Relaxed structures: ZrNbO4

Shear strain was applied to ZrNbO4 between [110] and [001]. The strain is the decrease of the right angle between them, in hundredths of a radian. Indices refer to the conventional cell of the ordered crystal (P4/mmm). On the cubic axes of the simpler crystal in which Nb and Zr aren't told apart, [001] is of the type <100> and [110] is of the type <100>. Only the atoms relaxed in the strained cells.

ZrNbO4 (P4/mmm), +1.12% shear strain between [110] and [001], relaxed in PBEsol:
{"group": "C2/m", "cell": {"a": 5.023, "b": 5.023, "c": 4.972, "beta": 90.64}, "sites": [["Nb", "2a", 0, 0, 0], ["O", "8j", 0.2499, 0.2489, 0.7558], ["Zr", "2d", 0, 0.5, 0.5]]}

ZrNbO4 (P4/mmm), +2.25% shear strain between [110] and [001], relaxed in PBEsol:
{"group": "C2/m", "cell": {"a": 5.023, "b": 5.023, "c": 4.972, "beta": 91.29}, "sites": [["Nb", "2a", 0, 0, 0], ["O", "8j", 0.2498, 0.2479, 0.7558], ["Zr", "2d", 0, 0.5, 0.5]]}

ZrNbO4 (P4/mmm), +3.38% shear strain between [110] and [001], relaxed in PBEsol:
{"group": "C2/m", "cell": {"a": 5.024, "b": 5.023, "c": 4.972, "beta": 91.94}, "sites": [["Nb", "2a", 0, 0, 0], ["O", "8j", 0.2497, 0.2468, 0.7558], ["Zr", "2d", 0, 0.5, 0.5]]}
